Trigonal Zn3CrO6 from first principles

Zn3CrO6 was derived from Mg3MoO6 (R3) by replacing Mo by Cr, then replacing Mg by Zn.

How was it computed?
The geometry is from r2SCAN (VASP, 520 eV cutoff) under symmetry constraints. Single-point runs followed with the hybrid HSE06 (VASP).

Computing times, on virtual CPUs of a shared Intel Xeon server
Method | k-points | One run
r2SCAN (VASP) | 7×7×7 | not given
OFR2 (VASP) | 7×7×7 | not given
mBJ (VASP) | 7×7×7 | not given
HSE06 (VASP) | 4×4×4 | not given
DD-r2SCANH (VASP) | 4×4×4 | not given
RPA@r2SCAN (VASP) | n/a | not given
PBEsol+DMFT (w2dynamics) | 8×8×8 | 12 min on 8 CPUs
One run is the wall time to compute the 10-atom cell from scratch, at fixed geometry with those k-points, plus any analysis of its bands, orbitals and charges, which differs between methods. One run of DD-r2SCANH (VASP) leaves out the run for its permittivity. The RPA's time for a cell covers about twenty starts of its program, on the primitive cell and several k-meshes, which count as one run. DMFT's k-points and times are for primitive cells, which can have fewer atoms, and one run covers its bands and all the iterations of its loop.

The properties listed below are for a state with no moment on Cr. Optical values are for the mean permittivity over polarisations, from direct transitions, broadened by 0.1 eV or more, and lack excitons, local fields and phonons. They have a k-mesh of their own (12×12×12), which can leave them a few per cent off. For HSE06 they come from the transitions of r2SCAN, all moved by the difference between the direct gaps, which can jump by a few tenths of an eV where that gap changes its k-point or its bands. The onset of absorption is not the band gap. In tests on known crystals, it was typically 23% too low in PBEsol and 8% too low in r2SCAN, but 9% too high with the hybrid HSE06.

Where are the atoms?
The crystal is trigonal (R3). Its primitive cell in JSON:
{"lattice_angstrom": [[2.5804, 1.4898, 4.5958], [-2.5804, 1.4898, 4.5958], [0.0, -2.9796, 4.5958]], "species": ["O", "O", "O", "O", "O", "O", "Zn", "Zn", "Zn", "Cr"], "fractional": [[0.5393, 0.9388, 0.2283], [0.9388, 0.2283, 0.5393], [0.2283, 0.5393, 0.9388], [0.3873, 0.1079, 0.6776], [0.1079, 0.6776, 0.3873], [0.6776, 0.3873, 0.1079], [0.0137, 0.0137, 0.0137], [0.7443, 0.7443, 0.7443], [0.4946, 0.4946, 0.4946], [0.2852, 0.2852, 0.2852]]}

What does the calculation predict?
Band gap (eV): r2SCAN gives 0.56, HSE06 gives 1.55
Formation energy (eV/atom): r2SCAN gives −1.544
Volume per atom (Å³): r2SCAN gives 10.60
Onset of strong absorption (10 per μm), in eV: r2SCAN gives 1.25, HSE06 gives 2.07

In r2SCAN the gap is nearly direct; the valence edge is mainly O p and Zn d; the conduction edge is mainly Cr d. LDA+U in the program GPAW disagrees on the volume per atom, giving 9.68 Å³. Dynamical mean-field theory (PBEsol+DMFT in w2dynamics; U = 5.7 eV and J = 0.7 eV on Cr d; a static U of 8 eV on O p) describes the paramagnet at 600 K. Such results depend on U and J, and a gap is typically 0.6 eV off. The paramagnet is an insulator, whose states are 4% Cr d just below the gap and 56% just above. It has a gap of about 0.6 eV and no large unscreened d moment.

What is known of its stability?
At 0 K, the machine-learned potential MACE-MPA-0 finds almost no stiffness against one strain. The RPA's numerical error is about 5 meV per atom in a crystal with a clear gap and 15 in one without (40 in a magnetic metal), or at times three times that, so it doesn't resolve smaller differences. Its formation energies count from magnetic elements whose own energies can be 0.1 to 0.2 eV per atom off. In RPA@r2SCAN (VASP), at the r2SCAN geometry, this crystal's formation energy from the elements is −1.581 eV/atom.